Computed properties of Ga6AlIn5As3Sb9 (Cm)

Ga6AlIn5As3Sb9 was derived from Ga2Al2AsSb3 (R3m; itself made from GaSb by substitution) by replacing 83.3% of the Al by In in an ordered pattern.

How was it computed?
We optimised the atoms and lattice with plane-wave r2SCAN in our DFT code, keeping the symmetry. We then ran the hybrid PBE0 (VASP) on the result. For comparison we relaxed it with PBEsol (our DFT code).

Computing times, on virtual CPUs of a shared Intel Xeon (Granite Rapids) server
Method | k-points | One run
r2SCAN (our DFT code) | 4×4×2 | 2.8 min on 8 CPUs
r2SCAN (VASP) | 4×4×2 | not given
PBEsol (our DFT code) | 4×4×2 | 3.3 min on 4 CPUs
PBE0 (VASP) | 2×2×1 | not given
One run is the wall time to compute the 24-atom cell from scratch, at fixed geometry with those k-points, plus any analysis of its bands, orbitals and charges, which differs between methods.

What does the calculation predict?
Band gap (eV): r2SCAN gives 0.10, PBE0 gives 1.15, PBEsol gives 0.00
Formation energy (eV/atom): r2SCAN gives −0.269, PBEsol gives −0.125
Volume per atom (Å³): r2SCAN gives 29.81, PBEsol gives 29.49

The r2SCAN gap is so narrow that the bands may be crossed or inverted.

What is known of its stability?
At 0 K, the machine-learned potential PET-OMat-S finds no imaginary vibration at the zone centre.

Where are the atoms?
Monoclinic, Cm (No. 8), with a = 7.593 Å, b = 13.151 Å, c = 14.554 Å, β = 100.0°
In 4b (0.087, 0.3326, 0.2602), 2a (0.087, 0, 0.2602), 4b (0.082, 0.1665, 0.7456)
Al 2a (0.582, 0, 0.7465)
Ga 4b (0.333, 0.3344, 0.0013), 2a (0.336, 0, 0.0019), 2a (0.828, 0, 0.4912), 4b (0.332, 0.1655, 0.4919)
As 2a (0.772, 0, 0.3194), 4b (0.274, 0.1659, 0.3204)
Sb 4b (0.020, 0.3323, 0.0619), 2a (0.022, 0, 0.0619), 4b (0.016, 0.1665, 0.5494), 2a (0.519, 0, 0.5578), 4b (0.265, 0.3400, 0.8165), 2a (0.286, 0, 0.8169)

Al has 4 Sb at 2.63 to 2.70 Å.